Relaxed structures: La2Ir3PdAl4

One point defect at a time was put into La2Ir3PdAl4: Al-on-Pd antisite; Pd-on-La antisite; Al interstitial. The perfect cell has 40 atoms. Its lattice was held, and the atoms relaxed.

A neutral Al-on-Pd antisite in La2Ir3PdAl4 (P-4m2), 40-atom cell, relaxed in r2SCAN:
{"group": "I-4m2", "cell": {"a": 8.526, "c": 20.916}, "sites": [["Al", "2a", 0, 0, 0], ["Al", "2c", 0, 0.5, 0.25], ["Al", "2d", 0, 0.5, 0.75], ["Al", "4e", 0, 0, 0.2514], ["Al", "8h", 0.2478, 0.2522, 0.75], ["Al", "8i", 0, 0.2505, 0.5593], ["Al", "8i", 0, 0.2546, 0.0653], ["Ir", "8g", 0.2455, 0.2455, 0], ["Ir", "8i", 0, 0.2504, 0.1858], ["Ir", "8i", 0, 0.2526, 0.6816], ["La", "8i", 0, 0.2466, 0.3745], ["La", "8i", 0, 0.2481, 0.8757], ["Pd", "2b", 0, 0, 0.5], ["Pd", "4f", 0, 0.5, 0.0012]]}

A neutral Al-on-Pd antisite in La2Ir3PdAl4 (P-4m2), 40-atom cell, relaxed in PBEsol:
{"group": "I-4m2", "cell": {"a": 8.449, "c": 20.876}, "sites": [["Al", "2a", 0, 0, 0], ["Al", "2c", 0, 0.5, 0.25], ["Al", "2d", 0, 0.5, 0.75], ["Al", "4e", 0, 0, 0.2517], ["Al", "8h", 0.2478, 0.2522, 0.75], ["Al", "8i", 0, 0.2505, 0.5599], ["Al", "8i", 0, 0.2555, 0.0659], ["Ir", "8g", 0.2453, 0.2453, 0], ["Ir", "8i", 0, 0.2498, 0.1854], ["Ir", "8i", 0, 0.2529, 0.681], ["La", "8i", 0, 0.2465, 0.3744], ["La", "8i", 0, 0.2485, 0.8757], ["Pd", "2b", 0, 0, 0.5], ["Pd", "4f", 0, 0.5, 0.0011]]}

A neutral Pd-on-La antisite in La2Ir3PdAl4 (P-4m2), 40-atom cell, relaxed in r2SCAN:
40
Lattice="0 8.5264 0 -8.5264 0 0 4.2632 4.2632 10.4581" pbc="T T T"
Ir -4.263 4.24 0.099
Pd -6.422 6.395 0.083
Pd -2.105 6.395 0.083
Ir -4.263 8.55 0.099
Al -6.502 4.162 1.341
Al -2.024 4.162 1.341
Al -6.502 8.628 1.341
Al -2.024 8.628 1.341
Pd 0 2.132 2.091
La -4.263 2.132 2.62
La -4.263 6.395 2.602
La 0 6.395 2.66
Ir -6.422 4.249 3.835
Ir -2.104 4.249 3.835
Ir -6.422 8.541 3.835
Ir -2.104 8.541 3.835
Al -2.03 2.132 5.195
Al 2.03 2.132 5.195
Al 0 4.175 5.213
Al -4.263 4.315 5.193
Al -6.348 6.395 5.206
Al -2.178 6.395 5.206
Al -4.263 8.475 5.193
Al 0 8.615 5.213
Ir -4.263 10.658 6.531
Ir 0 6.395 6.576
Ir -4.263 6.395 6.656
Ir 0 10.658 6.761
La -2.143 4.267 7.862
La 2.143 4.267 7.862
La -2.143 8.523 7.862
La 2.143 8.523 7.862
Al -4.263 10.658 9.131
Al -4.263 6.395 9.184
Al 0 6.395 9.188
Al 0 10.658 9.322
Ir -4.263 4.251 10.409
Pd -2.139 6.395 10.446
Pd 2.139 6.395 10.446
Ir -4.263 8.538 10.409

A neutral Pd-on-La antisite in La2Ir3PdAl4 (P-4m2), 40-atom cell, relaxed in PBEsol:
40
Lattice="0 8.4486 0 -8.4486 0 0 4.2243 4.2243 10.4379" pbc="T T T"
Ir -4.224 4.194 0.107
Pd -6.371 6.336 0.087
Pd -2.078 6.336 0.087
Ir -4.224 8.479 0.107
Al -6.448 4.12 1.351
Al -2 4.12 1.351
Al -6.448 8.553 1.351
Al -2 8.553 1.351
Pd 0 2.112 2.088
La -4.224 2.112 2.616
La -4.224 6.336 2.594
La 0 6.336 2.661
Ir -6.372 4.206 3.821
Ir -2.077 4.206 3.821
Ir -6.372 8.467 3.821
Ir -2.077 8.467 3.821
Al -2.012 2.112 5.193
Al 2.012 2.112 5.193
Al 0 4.139 5.217
Al -4.224 4.272 5.174
Al -6.294 6.336 5.192
Al -2.155 6.336 5.192
Al -4.224 8.4 5.174
Al 0 8.534 5.217
Ir -4.224 10.561 6.524
Ir -4.224 6.336 6.645
Ir 0 6.336 6.574
Ir 0 10.561 6.776
La -2.124 4.227 7.845
La 2.124 4.227 7.845
La -2.124 8.446 7.845
La 2.124 8.446 7.845
Al -4.224 6.336 9.143
Al 0 6.336 9.146
Al -4.224 10.561 9.088
Al 0 10.561 9.305
Ir -4.224 4.212 10.379
Pd -2.119 6.336 10.415
Pd 2.119 6.336 10.415
Ir -4.224 8.46 10.379

A neutral Al interstitial in La2Ir3PdAl4 (P-4m2), 40-atom cell, relaxed in r2SCAN:
41
Lattice="0 8.5264 0 -8.5264 0 0 4.2632 4.2632 10.4581" pbc="T T T"
Pd -6.395 6.395 0.004
Pd -6.395 2.132 0.135
Al -2.132 4.391 1.192
Al -2.132 8.399 1.192
Al -6.395 4.284 1.322
Al -6.395 8.505 1.322
La -3.734 2.132 2.548
La -0.529 2.132 2.548
La -4.287 6.395 2.644
La 0.024 6.395 2.644
Al -6.395 2.132 2.77
Ir -2.132 4.351 3.81
Ir -2.132 8.439 3.81
Ir -6.395 4.265 3.89
Ir -6.395 8.524 3.89
Al -4.261 4.255 5.238
Al -0.002 4.255 5.238
Al -4.261 8.535 5.238
Al -0.002 8.535 5.238
Al -2.132 6.395 5.304
Al 2.132 6.395 5.256
Al -2.132 10.658 5.303
Al 2.132 10.658 5.343
Ir -4.241 10.658 6.641
Ir -0.022 10.658 6.641
Ir -4.25 6.395 6.678
Ir -0.013 6.395 6.678
La -2.132 4.287 7.869
La 2.132 4.297 7.852
La -2.132 8.502 7.869
La 2.132 8.492 7.852
Al -4.236 10.658 9.145
Al -0.028 10.658 9.145
Al -4.199 6.395 9.209
Al -0.064 6.395 9.209
Pd 2.132 10.658 10.333
Pd 2.132 6.395 10.394
Ir -4.255 8.548 10.436
Ir -0.008 8.548 10.436
Ir -4.255 12.768 10.436
Ir -0.008 12.768 10.436

A neutral Al interstitial in La2Ir3PdAl4 (P-4m2), 40-atom cell, relaxed in PBEsol:
41
Lattice="0 8.4486 0 -8.4486 0 0 4.2243 4.2243 10.4379" pbc="T T T"
Pd -6.336 2.112 0.141
Al -2.112 4.358 1.207
Al -2.112 8.315 1.207
Al -6.336 4.263 1.329
Al -6.336 8.41 1.329
La -3.695 2.112 2.535
La -0.53 2.112 2.535
La -4.247 6.336 2.645
La 0.022 6.336 2.645
Al -6.336 2.112 2.757
Ir -2.112 4.317 3.788
Ir -2.112 8.356 3.788
Ir -6.336 4.244 3.879
Ir -6.336 8.429 3.879
Al -4.218 4.219 5.227
Al -0.006 4.219 5.227
Al -4.218 8.454 5.227
Al -0.006 8.454 5.227
Al -2.112 6.336 5.296
Al 2.112 6.336 5.269
Al -2.112 10.561 5.274
Al 2.112 10.561 5.336
Ir -4.198 10.561 6.626
Ir -0.027 10.561 6.626
Ir -4.208 6.336 6.679
Ir -0.016 6.336 6.679
La 2.112 4.26 7.843
La 2.112 8.413 7.843
La -2.112 4.249 7.857
La -2.112 8.424 7.857
Al -4.196 10.561 9.107
Al -0.028 10.561 9.107
Al -4.16 6.336 9.185
Al -0.064 6.336 9.185
Pd 2.112 10.561 10.303
Pd 2.112 6.336 10.382
Ir -4.215 8.473 10.417
Ir -0.009 8.473 10.417
Pd -2.112 10.561 10.43
Ir -4.215 12.649 10.417
Ir -0.009 12.649 10.417
